Relaxed structures: MgCd4Se3Te2

Films of MgCd4Se3Te2 with (11-20) faces were cut to different thicknesses. Each has the bulk's composition, and bare surfaces. Indices refer to the conventional cell of the ordered crystal (R3m). The in-plane lattice was held at the bulk's, and all atoms relaxed.

The (11-20) surface of MgCd4Se3Te2 (R3m), 4.4 Å film, relaxed in PBEsol (Quantum ESPRESSO):
20
Lattice="18.1484 -0.0007 0 -1.0705 7.5599 0 0 0 15.2029" pbc="T T F"
Te 12.603 5.942 6.099
Te 5.182 7.307 6.089
Se 16.916 1.383 6.358
Se 9.507 2.763 6.446
Se 1.937 4.286 6.372
Cd 2.766 6.589 7.24
Cd 14.597 0.711 7.299
Cd 7.16 2.068 7.296
Cd -0.392 3.645 7.305
Mg 10.309 4.993 7.317
Mg 10.844 1.213 7.886
Cd 14.062 4.491 7.904
Cd 6.625 5.848 7.907
Cd -0.928 7.425 7.898
Cd 3.301 2.809 7.963
Se 2.473 0.506 8.831
Se 16.381 5.163 8.845
Se 8.972 6.543 8.757
Te 13.138 2.162 9.104
Te 5.717 3.527 9.113

The (11-20) surface of MgCd4Se3Te2 (R3m), 6.6 Å film, relaxed in PBEsol (Quantum ESPRESSO):
30
Lattice="18.1484 -0.0007 0 -1.0705 7.5599 0 0 0 17.4058" pbc="T T F"
Te 12.79 5.623 6.166
Te 5.353 7.117 6.18
Se 17.168 1.181 6.396
Se 2.011 4.189 6.411
Se 9.653 2.706 6.498
Cd 14.715 0.571 6.882
Cd 7.192 2.088 6.907
Cd -0.432 3.622 7.027
Mg 10.214 5.119 6.97
Cd 2.761 6.594 6.992
Cd 18.003 0.185 8.703
Se 2.516 0.515 8.703
Mg 10.445 1.633 8.703
Te 13.219 2.022 8.703
Cd 2.865 3.188 8.703
Te 5.679 3.548 8.703
Cd 13.697 4.805 8.703
Se 16.376 5.111 8.703
Cd 6.317 6.3 8.703
Se 9.008 6.574 8.703
Cd -0.432 3.622 10.378
Mg 10.214 5.119 10.435
Cd 2.761 6.594 10.414
Cd 14.715 0.571 10.523
Cd 7.192 2.088 10.498
Se 9.653 2.706 10.908
Se 17.168 1.181 11.01
Se 2.011 4.189 10.995
Te 12.79 5.623 11.24
Te 5.353 7.117 11.226

The (11-20) surface of MgCd4Se3Te2 (R3m), 8.8 Å film, relaxed in PBEsol (Quantum ESPRESSO):
40
Lattice="18.1484 -0.0007 0 -1.0705 7.5599 0 0 0 19.6087" pbc="T T F"
Te 12.786 5.662 6.039
Te 5.284 7.162 6.05
Se 17.109 1.204 6.38
Se 2.038 4.191 6.415
Se 9.651 2.696 6.518
Cd 14.695 0.531 7.018
Cd 7.213 2.027 7.018
Cd 2.801 6.563 7.135
Cd -0.348 3.562 7.186
Mg 10.351 5.041 7.168
Cd 13.872 4.699 8.41
Cd 6.418 6.197 8.405
Cd 18.04 0.096 8.548
Mg 10.46 1.562 8.633
Cd 2.989 3.084 8.574
Se 2.519 0.463 8.807
Te 13.225 1.994 8.832
Te 5.769 3.5 8.839
Se 16.472 5.051 8.832
Se 9.044 6.525 8.784
Se 17.007 1.271 10.776
Se 9.579 2.746 10.824
Se 1.984 4.243 10.801
Te 12.69 5.774 10.777
Te 5.234 7.28 10.77
Mg 9.925 5.342 10.975
Cd 2.454 6.864 11.035
Cd 17.505 3.876 11.061
Cd 14.408 0.919 11.199
Cd 6.953 2.417 11.204
Mg 10.886 1.261 12.441
Cd -0.883 7.342 12.423
Cd 3.336 2.783 12.473
Cd 14.16 4.311 12.591
Cd 6.677 5.807 12.59
Se 9.115 6.476 13.091
Se 2.573 0.411 13.193
Se 16.574 4.984 13.228
Te 13.321 1.882 13.57
Te 5.819 3.382 13.559
